Relaxed structures: SiC

In SiC at 4.5 GPa, every Si atom was replaced by Ti, Sn or Ta. Each began in the structure of SiC, and the atoms and the lattice relaxed at 4.5 GPa within its symmetry.

TiC (P3m1), at 4.5 GPa, relaxed in PBE (VASP):
{"group": "P3m1", "cell": {"a": 3.162, "c": 12.841}, "sites": [["C", "1a", 0, 0, 0.4097], ["C", "1a", 0, 0, 0.9679], ["C", "1b", "1/3", "2/3", 0.1952], ["C", "1b", "1/3", "2/3", 0.7748], ["C", "1c", "2/3", "1/3", 0.5872], ["Ti", "1a", 0, 0, 0.2586], ["Ti", "1a", 0, 0, 0.6724], ["Ti", "1b", "1/3", "2/3", 0.0435], ["Ti", "1b", "1/3", "2/3", 0.4819], ["Ti", "1c", "2/3", "1/3", 0.8588]]}

SnC (P3m1), at 4.5 GPa, relaxed in PBE (VASP):
{"group": "P3m1", "cell": {"a": 3.554, "c": 14.526}, "sites": [["C", "1a", 0, 0, 0.0498], ["C", "1a", 0, 0, 0.4501], ["C", "1b", "1/3", "2/3", 0.2499], ["C", "1b", "1/3", "2/3", 0.85], ["C", "1c", "2/3", "1/3", 0.65], ["Sn", "1a", 0, 0, 0.2], ["Sn", "1a", 0, 0, 0.6001], ["Sn", "1b", "1/3", "2/3", 0], ["Sn", "1b", "1/3", "2/3", 0.4001], ["Sn", "1c", "2/3", "1/3", 0.8001]]}

TaC (P3m1), at 4.5 GPa, relaxed in PBE (VASP) (doubtful):
{"group": "P3m1", "cell": {"a": 3.451, "c": 13.373}, "sites": [["C", "1a", 0, 0, 0.0493], ["C", "1a", 0, 0, 0.4441], ["C", "1b", "1/3", "2/3", 0.2448], ["C", "1b", "1/3", "2/3", 0.8513], ["C", "1c", "2/3", "1/3", 0.6477], ["Ta", "1a", 0, 0, 0.2031], ["Ta", "1a", 0, 0, 0.6014], ["Ta", "1b", "1/3", "2/3", 0.0065], ["Ta", "1b", "1/3", "2/3", 0.3991], ["Ta", "1c", "2/3", "1/3", 0.8027]]}
